Computed properties of MgCdCuO3 (Cmcm)

This crystal was derived from MgCdZnO3 (Cmc21; itself made from ZnO by substitution) by replacing Zn by Cu.

How was it computed?
Structure relaxed by PBEsol in the program VASP. Also run on that structure: rSCAN (VASP). Relaxed separately: the machine-learned potential PET-OMat-S.

Computing times, on virtual CPUs of a shared server
Method | k-points | One run
PBEsol (VASP) | 9×6×9 | 2.1 min on 6 CPUs
rSCAN (VASP) | 9×6×9 | 7.8 min on 8 CPUs
PET-OMat-S | n/a | under 1 s on 1 CPU
One run is the wall time to compute the 12-atom cell from scratch, at fixed geometry with those k-points, plus any analysis of its bands, orbitals and charges, which differs between methods.

The cell's proportions changed by 33% as it relaxed. The density of states is a broadened average over interpolated bands, and can be 20% or more from the value at the Fermi level itself. The orbitals' densities at the program's own Fermi level add up to more than the PBEsol density of states. Two such values in three are over 10% too low, and some by half.

Where are the atoms?
The crystal is orthorhombic (Cmcm). Its primitive cell in POSCAR format:
MgCdCuO3
1.0
0.683 -3.641 0
0 0 -4.3066
8.6676 3.5104 0
O Mg Cu Cd
6 2 2 2
Direct
0.4408 0.4401 0.8816
0.9099 0.9401 0.8199
0.7921 0.4402 0.5841
0.2079 0.9402 0.4159
0.0901 0.4401 0.1801
0.5592 0.9401 0.1184
0.9036 0.4401 0.8073
0.0964 0.9401 0.1927
0.4426 0.9401 0.8853
0.5574 0.4401 0.1147
0.784 0.9402 0.5679
0.216 0.4402 0.4321

What does the calculation predict?
Property | Method and value
Formation energy (eV/atom) | PBEsol gives −1.386
Volume per atom (Å³) | PBEsol gives 12.19, PET-OMat-S gives 12.66
Bulk modulus (GPa) | PET-OMat-S gives 107
Density of states within 0.4 eV of E_F (states/eV per atom) | PBEsol gives 0.33, rSCAN gives 0.29

It has no band gap in PBEsol, and the states at the Fermi level are mainly Cu d and O p.

What is known of its stability?
At 0 K, PET-OMat-S finds it unstable, with imaginary vibration in a supercell of 48 atoms (down to 170i cm⁻¹).